Relaxed structures: Mn4FePtNi4

Biaxial strain was applied to Mn4FePtNi4 in the (001) plane. Positive strain is tensile. The atoms and the rest of the lattice relaxed, so that the only stress is the imposed one.

Mn4FePtNi4 (P4mm), spin-polarized, relaxed in HSE06:
{"group": "P4mm", "cell": {"a": 2.952, "c": 15.169}, "sites": [["Fe", "1b", 0.5, 0.5, 0.9009], ["Mn", "1a", 0, 0, 0.2052], ["Mn", "1a", 0, 0, 0.4009], ["Mn", "1a", 0, 0, 0.5965], ["Mn", "1a", 0, 0, 0.7918], ["Ni", "1b", 0.5, 0.5, 0.1096], ["Ni", "1b", 0.5, 0.5, 0.303], ["Ni", "1b", 0.5, 0.5, 0.4983], ["Ni", "1b", 0.5, 0.5, 0.6933], ["Pt", "1a", 0, 0, 0.0005]]}

Mn4FePtNi4 (P4mm), spin-polarized, relaxed in HISS:
{"group": "P4mm", "cell": {"a": 2.965, "c": 15.204}, "sites": [["Fe", "1b", 0.5, 0.5, 0.9035], ["Mn", "1a", 0, 0, 0.2061], ["Mn", "1a", 0, 0, 0.4009], ["Mn", "1a", 0, 0, 0.5957], ["Mn", "1a", 0, 0, 0.7907], ["Ni", "1b", 0.5, 0.5, 0.1084], ["Ni", "1b", 0.5, 0.5, 0.3032], ["Ni", "1b", 0.5, 0.5, 0.4982], ["Ni", "1b", 0.5, 0.5, 0.6929], ["Pt", "1a", 0, 0, 0.0005]]}

Mn4FePtNi4 (P4mm), -0.8% biaxial strain in the (001) plane, spin-polarized, relaxed in PBEsol:
{"group": "P4mm", "cell": {"a": 2.87, "c": 14.617}, "sites": [["Fe", "1b", 0.5, 0.5, 0.8943], ["Mn", "1a", 0, 0, 0.2047], ["Mn", "1a", 0, 0, 0.4007], ["Mn", "1a", 0, 0, 0.5962], ["Mn", "1a", 0, 0, 0.7912], ["Ni", "1b", 0.5, 0.5, 0.1163], ["Ni", "1b", 0.5, 0.5, 0.3039], ["Ni", "1b", 0.5, 0.5, 0.4985], ["Ni", "1b", 0.5, 0.5, 0.6933], ["Pt", "1a", 0, 0, 0.0009]]}

Mn4FePtNi4 (P4mm), -0.8% biaxial strain in the (001) plane, spin-polarized, relaxed in HSE06:
{"group": "P4mm", "cell": {"a": 2.928, "c": 15.329}, "sites": [["Fe", "1b", 0.5, 0.5, 0.9002], ["Mn", "1a", 0, 0, 0.2057], ["Mn", "1a", 0, 0, 0.4012], ["Mn", "1a", 0, 0, 0.5965], ["Mn", "1a", 0, 0, 0.7914], ["Ni", "1b", 0.5, 0.5, 0.1098], ["Ni", "1b", 0.5, 0.5, 0.3033], ["Ni", "1b", 0.5, 0.5, 0.4986], ["Ni", "1b", 0.5, 0.5, 0.693], ["Pt", "1a", 0, 0, 0.0003]]}

Mn4FePtNi4 (P4mm), -0.8% biaxial strain in the (001) plane, spin-polarized, relaxed in HISS:
{"group": "P4mm", "cell": {"a": 2.941, "c": 15.354}, "sites": [["Fe", "1b", 0.5, 0.5, 0.903], ["Mn", "1a", 0, 0, 0.2065], ["Mn", "1a", 0, 0, 0.401], ["Mn", "1a", 0, 0, 0.5957], ["Mn", "1a", 0, 0, 0.7904], ["Ni", "1b", 0.5, 0.5, 0.1086], ["Ni", "1b", 0.5, 0.5, 0.3034], ["Ni", "1b", 0.5, 0.5, 0.4983], ["Ni", "1b", 0.5, 0.5, 0.6926], ["Pt", "1a", 0, 0, 0.0005]]}

Mn4FePtNi4 (P4mm), +0.8% biaxial strain in the (001) plane, spin-polarized, relaxed in PBEsol:
{"group": "P4mm", "cell": {"a": 2.917, "c": 14.198}, "sites": [["Fe", "1b", 0.5, 0.5, 0.8964], ["Mn", "1a", 0, 0, 0.2021], ["Mn", "1a", 0, 0, 0.3991], ["Mn", "1a", 0, 0, 0.596], ["Mn", "1a", 0, 0, 0.7924], ["Ni", "1b", 0.5, 0.5, 0.1181], ["Ni", "1b", 0.5, 0.5, 0.3022], ["Ni", "1b", 0.5, 0.5, 0.4975], ["Ni", "1b", 0.5, 0.5, 0.6936], ["Pt", "1a", 0, 0, 0.0028]]}

Mn4FePtNi4 (P4mm), +0.8% biaxial strain in the (001) plane, spin-polarized, relaxed in HSE06:
{"group": "P4mm", "cell": {"a": 2.975, "c": 15.038}, "sites": [["Fe", "1b", 0.5, 0.5, 0.9014], ["Mn", "1a", 0, 0, 0.2048], ["Mn", "1a", 0, 0, 0.4008], ["Mn", "1a", 0, 0, 0.5967], ["Mn", "1a", 0, 0, 0.7921], ["Ni", "1b", 0.5, 0.5, 0.1091], ["Ni", "1b", 0.5, 0.5, 0.3026], ["Ni", "1b", 0.5, 0.5, 0.4985], ["Ni", "1b", 0.5, 0.5, 0.6935], ["Pt", "1a", 0, 0, 0.0003]]}

Mn4FePtNi4 (P4mm), +0.8% biaxial strain in the (001) plane, spin-polarized, relaxed in HISS:
{"group": "P4mm", "cell": {"a": 2.989, "c": 15.039}, "sites": [["Fe", "1b", 0.5, 0.5, 0.904], ["Mn", "1a", 0, 0, 0.2058], ["Mn", "1a", 0, 0, 0.4009], ["Mn", "1a", 0, 0, 0.5958], ["Mn", "1a", 0, 0, 0.7908], ["Ni", "1b", 0.5, 0.5, 0.1081], ["Ni", "1b", 0.5, 0.5, 0.3029], ["Ni", "1b", 0.5, 0.5, 0.4983], ["Ni", "1b", 0.5, 0.5, 0.693], ["Pt", "1a", 0, 0, 0.0003]]}

Mn4FePtNi4 (P4mm), +1.6% biaxial strain in the (001) plane, spin-polarized, relaxed in PBEsol:
{"group": "P4mm", "cell": {"a": 2.94, "c": 14.044}, "sites": [["Fe", "1b", 0.5, 0.5, 0.8971], ["Mn", "1a", 0, 0, 0.2012], ["Mn", "1a", 0, 0, 0.3986], ["Mn", "1a", 0, 0, 0.596], ["Mn", "1a", 0, 0, 0.7929], ["Ni", "1b", 0.5, 0.5, 0.1181], ["Ni", "1b", 0.5, 0.5, 0.3018], ["Ni", "1b", 0.5, 0.5, 0.4973], ["Ni", "1b", 0.5, 0.5, 0.6939], ["Pt", "1a", 0, 0, 0.003]]}

Mn4FePtNi4 (P4mm), +1.6% biaxial strain in the (001) plane, spin-polarized, relaxed in HSE06:
{"group": "P4mm", "cell": {"a": 2.998, "c": 14.902}, "sites": [["Fe", "1b", 0.5, 0.5, 0.9021], ["Mn", "1a", 0, 0, 0.2044], ["Mn", "1a", 0, 0, 0.4006], ["Mn", "1a", 0, 0, 0.5967], ["Mn", "1a", 0, 0, 0.7925], ["Ni", "1b", 0.5, 0.5, 0.1087], ["Ni", "1b", 0.5, 0.5, 0.3023], ["Ni", "1b", 0.5, 0.5, 0.4984], ["Ni", "1b", 0.5, 0.5, 0.6938], ["Pt", "1a", 0, 0, 0.0005]]}

Mn4FePtNi4 (P4mm), +1.6% biaxial strain in the (001) plane, spin-polarized, relaxed in HISS:
{"group": "P4mm", "cell": {"a": 3.013, "c": 14.895}, "sites": [["Fe", "1b", 0.5, 0.5, 0.9049], ["Mn", "1a", 0, 0, 0.2054], ["Mn", "1a", 0, 0, 0.4007], ["Mn", "1a", 0, 0, 0.5958], ["Mn", "1a", 0, 0, 0.7909], ["Ni", "1b", 0.5, 0.5, 0.1077], ["Ni", "1b", 0.5, 0.5, 0.3027], ["Ni", "1b", 0.5, 0.5, 0.4982], ["Ni", "1b", 0.5, 0.5, 0.6933], ["Pt", "1a", 0, 0, 0.0004]]}

Mn4FePtNi4 (P4mm), +1.6% biaxial strain in the (001) plane, other dimensions held, spin-polarized, relaxed in PBEsol:
{"group": "P4mm", "cell": {"a": 2.94, "c": 14.395}, "sites": [["Fe", "1b", 0.5, 0.5, 0.8967], ["Mn", "1a", 0, 0, 0.2025], ["Mn", "1a", 0, 0, 0.3995], ["Mn", "1a", 0, 0, 0.5962], ["Mn", "1a", 0, 0, 0.7924], ["Ni", "1b", 0.5, 0.5, 0.1167], ["Ni", "1b", 0.5, 0.5, 0.3027], ["Ni", "1b", 0.5, 0.5, 0.4978], ["Ni", "1b", 0.5, 0.5, 0.6935], ["Pt", "1a", 0, 0, 0.002]]}

Mn4FePtNi4 (P4mm), +1.6% biaxial strain in the (001) plane, other dimensions held, spin-polarized, relaxed in HSE06:
{"group": "P4mm", "cell": {"a": 2.998, "c": 15.177}, "sites": [["Fe", "1b", 0.5, 0.5, 0.9024], ["Mn", "1a", 0, 0, 0.2047], ["Mn", "1a", 0, 0, 0.4008], ["Mn", "1a", 0, 0, 0.5967], ["Mn", "1a", 0, 0, 0.7923], ["Ni", "1b", 0.5, 0.5, 0.1085], ["Ni", "1b", 0.5, 0.5, 0.3024], ["Ni", "1b", 0.5, 0.5, 0.4985], ["Ni", "1b", 0.5, 0.5, 0.6936], ["Pt", "1a", 0, 0, 0.0002]]}

Mn4FePtNi4 (P4mm), +1.6% biaxial strain in the (001) plane, other dimensions held, spin-polarized, relaxed in HISS:
{"group": "P4mm", "cell": {"a": 3.013, "c": 15.19}, "sites": [["Fe", "1b", 0.5, 0.5, 0.9056], ["Mn", "1a", 0, 0, 0.206], ["Mn", "1a", 0, 0, 0.4007], ["Mn", "1a", 0, 0, 0.5954], ["Mn", "1a", 0, 0, 0.7905], ["Ni", "1b", 0.5, 0.5, 0.1076], ["Ni", "1b", 0.5, 0.5, 0.3028], ["Ni", "1b", 0.5, 0.5, 0.4981], ["Ni", "1b", 0.5, 0.5, 0.6928], ["Pt", "1a", 0, 0, 0.0004]]}
